Triclinic C4H10Br2AuN10 from first principles

C4H10Br2AuN10 was built from C4H10Br2CuN10 (P-1) by replacing Cu by Au.

How was it computed?
The DFT code relaxed the cell in r2SCAN+D3(BJ), with the DFT code's soft PAW datasets, plane waves to 500 eV, Gaussian smearing of 0.1 eV.

Computing times, on virtual CPUs of a shared AMD EPYC server
Method | k-points | One run
r2SCAN+D3(BJ) | 6×5×4 | 2.5 min on 1 CPU
r2SCAN | 6×5×4 | 85 s on 1 CPU
HSE06+D3(BJ) | 6×5×4 | 98 s on 6 CPUs
One run is the wall time to compute the 27-atom cell from scratch, at fixed geometry with those k-points, plus any analysis of its bands, orbitals and charges, which differs between methods.

A machine-learned potential finds that this structure, once disturbed, distorts and gains at least 5 meV per atom. The formation energy's elemental references include the Br2 molecule and diamond-cubic C. The density of states is a broadened average over interpolated bands, and can be 20% or more from the value at the Fermi level itself.

Where are the atoms?
Triclinic, P-1 (No. 2), with a = 5.261 Å, b = 6.777 Å, c = 9.148 Å, α = 79.0°, β = 75.3°, γ = 87.3°
H 2i (0.266, 0.360, 0.097), 2i (0.476, 0.732, 0.025), 2i (0.487, 0.229, 0.620), 2i (0.181, 0.864, 0.415), 2i (0.246, 0.605, 0.474)
C 2i (0.546, 0.223, 0.193), 2i (0.682, 0.242, 0.543)
N 2i (0.470, 0.275, 0.331), 2i (0.664, 0.203, 0.395), 2i (0.850, 0.112, 0.310), 2i (0.777, 0.122, 0.181), 2i (0.411, 0.256, 0.084)
Au 1a (0, 0, 0)
Br 2i (0.009, 0.356, 0.810)

What does the calculation predict?
Formation energy (eV/atom): r2SCAN+D3(BJ) gives −0.043
Volume per atom (Å³): r2SCAN+D3(BJ) gives 11.47
Density of states within 0.4 eV of E_F (states/eV per atom): r2SCAN+D3(BJ) gives 0.10

It has no band gap in r2SCAN+D3(BJ), and the states at the Fermi level are mainly Br p and Au d. It has none in HSE06+D3(BJ) either.